Relaxed structures: Ni4SiPd3

In Ni4SiPd3, the spins of the Ni atoms were started parallel, alternating in sign from one plane of Ni to the next, or absent. Indices refer to the conventional cell of the ordered crystal (Pm). The atoms, the lattice and the sizes of the moments relaxed in each state.

Ni4SiPd3 (Pm), spins ferromagnetic, relaxed in PBEsol (VASP):
{"group": "Pm", "cell": {"a": 4.641, "b": 4.115, "c": 5.104, "beta": 96.25}, "sites": [["Ni", "1a", 0.0655, 0, 0.9138], ["Ni", "1a", 0.6216, 0, 0.6231], ["Ni", "1b", 0.4463, 0.5, 0.3401], ["Ni", "1b", 0.9245, 0.5, 0.1312], ["Pd", "1a", 0.1105, 0, 0.4199], ["Pd", "1a", 0.5917, 0, 0.1182], ["Pd", "1b", 0.3662, 0.5, 0.8227], ["Si", "1b", 0.8737, 0.5, 0.6309]]}

Ni4SiPd3 (Pm), spins alternating (010) planes, relaxed in PBEsol (VASP):
{"group": "Pm", "cell": {"a": 4.641, "b": 4.118, "c": 5.1, "beta": 96.35}, "sites": [["Ni", "1a", 0.3782, 0, 0.3765], ["Ni", "1a", 0.9343, 0, 0.0857], ["Ni", "1b", 0.0758, 0.5, 0.8696], ["Ni", "1b", 0.554, 0.5, 0.6604], ["Pd", "1a", 0.408, 0, 0.8814], ["Pd", "1a", 0.8894, 0, 0.5795], ["Pd", "1b", 0.6339, 0.5, 0.1775], ["Si", "1b", 0.1265, 0.5, 0.3694]]}

Ni4SiPd3 (Pm), no spin, relaxed in PBEsol (VASP):
{"group": "Pm", "cell": {"a": 4.641, "b": 4.118, "c": 5.1, "beta": 96.35}, "sites": [["Ni", "1a", 0.0657, 0, 0.9143], ["Ni", "1a", 0.6218, 0, 0.6235], ["Ni", "1b", 0.4461, 0.5, 0.3396], ["Ni", "1b", 0.9242, 0.5, 0.1304], ["Pd", "1a", 0.1106, 0, 0.4205], ["Pd", "1a", 0.592, 0, 0.1186], ["Pd", "1b", 0.3661, 0.5, 0.8225], ["Si", "1b", 0.8735, 0.5, 0.6306]]}
